GdNiGeSi2 (P2/m)

The starting structure is that of YNiSi3 (Cmmm), with Y replaced by Gd, and the Si on one of its sites replaced by Ge.

VASP relaxed the atoms and the lattice in PBE+U, with PBE PAW potentials (Si, Ni_pv, Ge_d, Gd), a 520 eV cutoff, Gaussian smearing of 0.1 eV, U = 6 eV on Gd f and 5×5×3 k-points along the computed cell's own vectors. The spins are collinear and spin–orbit coupling is left out, so no moment has an orbital part. An atom's moment is the part within a sphere round it, so the atoms' moments needn't add up to the cell's. In a test, a search of spin orders like the one below ended with antiparallel spins for three in four known antiferromagnets, and with parallel ones for seven in eight ferromagnets.

Computing times, on virtual CPUs of a shared Intel Xeon server
Method | k-points | Work | Runs | Total CPU time
PBE+U (VASP) | 5×5×3 | 1 cell of 20 atoms, relaxed | 7 | 39 h
A total includes any relaxation, mostly from another method's geometry, and further runs for band edges, spin states, other properties or references, whose cells and meshes can differ.

The relaxed crystal lies within 0.1 Å of the higher symmetry Cmmm. In a test of crystals so near a higher symmetry, about one in twenty had stopped over 1 meV per atom short of its minimum. The PBE+U formation energy is against the pure elements, each relaxed by the same method, and has no fitted corrections. In a test on known compounds, such values lay typically 0.05 eV per atom from measured enthalpies, and over 0.18 in one case of ten. It doesn't show whether the crystal is stable against other compounds.

The crystal is monoclinic (P2/m). Its 20-atom cell in fractional coordinates:
a, b, c = 5.696, 5.696, 10.827 Å; α, β, γ = 82.36°, 82.36°, 89.24°
Si 0.8909 0.8909 0.4371
Si 0.6091 0.6091 0.5629
Si 0.2786 0.7786 0.8868
Si 0.7214 0.2214 0.1132
Si 0.3909 0.3909 0.4371
Si 0.1091 0.1091 0.5629
Si 0.7786 0.2786 0.8868
Si 0.2214 0.7214 0.1132
Ni 0.9447 0.9447 0.2234
Ni 0.5553 0.5553 0.7766
Ni 0.4447 0.4447 0.2234
Ni 0.0553 0.0553 0.7766
Ge 0.7782 0.7782 0.8857
Ge 0.7218 0.7218 0.1143
Ge 0.2782 0.2782 0.8857
Ge 0.2218 0.2218 0.1143
Gd 0.5848 0.0848 0.6601
Gd 0.4152 0.9152 0.3399
Gd 0.0848 0.5848 0.6601
Gd 0.9152 0.4152 0.3399

Spin moments in μB, in the same order of atoms:
PBE+U: 0.00 0.00 0.00 0.00 0.00 0.00 0.00 0.00 0.00 0.00 0.00 0.00 0.00 0.00 0.00 0.00 6.90 −6.90 −6.90 6.90

Property | Method and value
Net spin moment of the 20-atom cell | PBE+U gives 0.00 μB
Formation energy | PBE+U gives −0.618 eV/atom
Volume | PBE+U gives 17.25 Å³ per atom

In PBE+U the state given has antiparallel spins that cancel, and no gap or one of under 0.1 eV. Its spins started with sizes of 7 μB on Gd. The cell was doubled to hold this order. The crystal was first relaxed from a start with the spin of Gd opposed to those of the 3d metals, and two other patterns of signs were then tried at that geometry. The lower lay 5 meV per atom of Gd below the first state, so it was relaxed in its turn and is the one given. The first had parallel spins, with a net moment of 28.26 μB for this cell. So small a difference leaves the true order open. The relaxation kept the symmetry of the atoms and their starting spins. Any distortions of under 0.02 Å were then averaged out. The crystal started in the space group Cmmm and ended in P2/m. That change may belong to this one state at 0 K, and need not be seen in a sample.